Relaxed structures: TbTlSe2

In TbTlSe2, a fraction x of the Tb atoms was replaced by Y. Every composition used one cell of 12 atoms with 3 of these sites, and the atoms and the lattice relaxed.

TbTlSe2 (R-3m), spin-polarized, relaxed in HSE06 (our DFT code):
{"group": "R-3m", "cell": {"a": 4.2, "c": 23.253}, "sites": [["Se", "6c", 0, 0, 0.2348], ["Tb", "3b", 0, 0, 0.5], ["Tl", "3a", 0, 0, 0]]}

TbTlSe2 (R-3m), spin-polarized, relaxed in HISS (our DFT code):
{"group": "R-3m", "cell": {"a": 4.196, "c": 23.15}, "sites": [["Se", "6c", 0, 0, 0.2349], ["Tb", "3b", 0, 0, 0.5], ["Tl", "3a", 0, 0, 0]]}

YTlSe2 (R-3m), relaxed in SOGGA (VASP):
{"group": "R-3m", "cell": {"a": 4.079, "c": 22.783}, "sites": [["Se", "6c", 0, 0, 0.2365], ["Tl", "3a", 0, 0, 0], ["Y", "3b", 0, 0, 0.5]]}

YTlSe2 (R-3m), relaxed in HSE06 (our DFT code):
{"group": "R-3m", "cell": {"a": 4.172, "c": 23.266}, "sites": [["Se", "6c", 0, 0, 0.2344], ["Tl", "3a", 0, 0, 0], ["Y", "3b", 0, 0, 0.5]]}

YTlSe2 (R-3m), relaxed in HISS (our DFT code):
{"group": "R-3m", "cell": {"a": 4.169, "c": 23.155}, "sites": [["Se", "6c", 0, 0, 0.2345], ["Tl", "3a", 0, 0, 0], ["Y", "3b", 0, 0, 0.5]]}
